Relaxed structures: NaTbS2

Films of NaTbS2 with (11-20) faces were cut to different thicknesses. Each has the bulk's composition, and bare surfaces. The in-plane lattice was held at the bulk's, and all atoms relaxed.

NaTbS2 (R-3m), spin-polarized, relaxed in r2SCAN:
{"group": "R-3m", "cell": {"a": 3.994, "c": 19.842}, "sites": [["Na", "3a", 0, 0, 0], ["S", "6c", 0, 0, 0.2429], ["Tb", "3b", 0, 0, 0.5]]}

The (11-20) surface of NaTbS2 (R-3m), 4.0 Å film, spin-polarized, relaxed in r2SCAN:
8
Lattice="7.004 -0.0083 0 -2.2698 6.5349 0 0 0 14.9766" pbc="T T F"
S 1.363 1.515 6.442
S 3.371 5.011 6.442
Na -1.135 3.267 6.706
Tb 3.502 -0.004 6.939
Tb 2.367 3.263 8.037
Na 0 0 8.27
S 4.506 1.744 8.534
S 0.228 4.783 8.534

The (11-20) surface of NaTbS2 (R-3m), 7.9 Å film, spin-polarized, relaxed in PBEsol:
16
Lattice="6.9562 0.0001 0 -2.2465 6.4678 0 0 0 18.9297" pbc="T T F"
S 1.406 1.577 6.476
S 3.303 4.891 6.476
Na -1.123 3.234 6.687
Tb 3.478 0 6.768
Na 0 0 8.332
Tb 2.355 3.234 8.293
S 4.535 1.582 8.517
S 0.174 4.886 8.517
S 1.297 1.652 10.413
S 3.412 4.816 10.413
Tb 3.478 0 10.637
Na -1.123 3.234 10.597
Na 0 0 12.242
Tb 2.355 3.234 12.162
S 4.427 1.657 12.454
S 0.283 4.811 12.454
